Relaxed structures: Li2AuP

One point defect at a time was put into strained Li2AuP: Au-on-P antisite; Au vacancy. The perfect cell has 72 atoms. Its lattice was held, and the atoms relaxed.

Li2AuP (P-3m1), under +1.2% of biaxial strain in the (0001) plane (on the ordered crystal's own axes), relaxed in PBEsol:
{"group": "P-3m1", "cell": {"a": 4.282, "c": 7.697}, "sites": [["Au", "2c", 0, 0, 0.2502], ["Li", "2d", "1/3", "2/3", 0.5809], ["Li", "2d", "1/3", "2/3", 0.919], ["P", "2d", "1/3", "2/3", 0.2499]]}

A neutral Au-on-P antisite in Li2AuP (P-3m1), under +1.2% of biaxial strain in the (0001) plane (on the ordered crystal's own axes), 72-atom cell, relaxed in PBEsol:
{"group": "R3m", "cell": {"a": 12.847, "c": 23.09}, "sites": [["Au", "3a", 0, 0, 0.8057], ["Au", "9b", 0.0916, 0.5458, 0.4724], ["Au", "9b", 0.1104, 0.2208, 0.4724], ["Au", "9b", 0.1109, 0.2217, 0.1387], ["Au", "9b", 0.1109, 0.5555, 0.972], ["Au", "9b", 0.111, 0.2219, 0.9719], ["Au", "9b", 0.111, 0.222, 0.6391], ["Li", "3a", 0, 0, 0.0279], ["Li", "3a", 0, 0, 0.2507], ["Li", "3a", 0, 0, 0.3623], ["Li", "3a", 0, 0, 0.582], ["Li", "3a", 0, 0, 0.6932], ["Li", "3a", 0, 0, 0.9174], ["Li", "9b", 0.2151, 0.1076, 0.1955], ["Li", "9b", 0.2161, 0.1081, 0.0822], ["Li", "9b", 0.2219, 0.4438, 0.1952], ["Li", "9b", 0.222, 0.444, 0.4175], ["Li", "9b", 0.2221, 0.1111, 0.8603], ["Li", "9b", 0.2222, 0.4444, 0.0828], ["Li", "18c", 0.0003, 0.3345, 0.3621], ["Li", "18c", 0.0006, 0.3347, 0.5822], ["P", "3a", 0, 0, 0.139], ["P", "3a", 0, 0, 0.4722], ["P", "9b", 0.2221, 0.4442, 0.6384], ["P", "9b", 0.2221, 0.4442, 0.3059], ["P", "9b", 0.2222, 0.1111, 0.3058], ["P", "18c", 0.003, 0.3353, 0.1389]]}

A neutral Au vacancy in Li2AuP (P-3m1), under +1.2% of biaxial strain in the (0001) plane (on the ordered crystal's own axes), 72-atom cell, relaxed in PBEsol:
{"group": "R3m", "cell": {"a": 12.847, "c": 23.09}, "sites": [["Au", "3a", 0, 0, 0.0834], ["Au", "3a", 0, 0, 0.2528], ["Au", "3a", 0, 0, 0.4173], ["Au", "3a", 0, 0, 0.5846], ["Au", "3a", 0, 0, 0.9136], ["Au", "18c", 0.0003, 0.3335, 0.9164], ["Au", "18c", 0.0015, 0.3339, 0.4166], ["Li", "9b", 0.1025, 0.5513, 0.9744], ["Li", "9b", 0.1051, 0.5525, 0.5266], ["Li", "9b", 0.1053, 0.5526, 0.1927], ["Li", "9b", 0.1062, 0.5531, 0.3059], ["Li", "9b", 0.1097, 0.2195, 0.1939], ["Li", "9b", 0.1106, 0.2212, 0.973], ["Li", "9b", 0.2005, 0.1002, 0.6948], ["Li", "9b", 0.202, 0.101, 0.8052], ["Li", "9b", 0.2201, 0.1101, 0.3605], ["Li", "9b", 0.221, 0.442, 0.6946], ["Li", "9b", 0.2211, 0.4422, 0.805], ["Li", "9b", 0.2219, 0.111, 0.4732], ["P", "9b", 0.1102, 0.5551, 0.75], ["P", "9b", 0.1104, 0.2209, 0.7497], ["P", "9b", 0.1109, 0.2218, 0.4169], ["P", "9b", 0.2218, 0.1109, 0.9162], ["P", "9b", 0.2218, 0.1109, 0.5839], ["P", "9b", 0.2219, 0.111, 0.25]]}
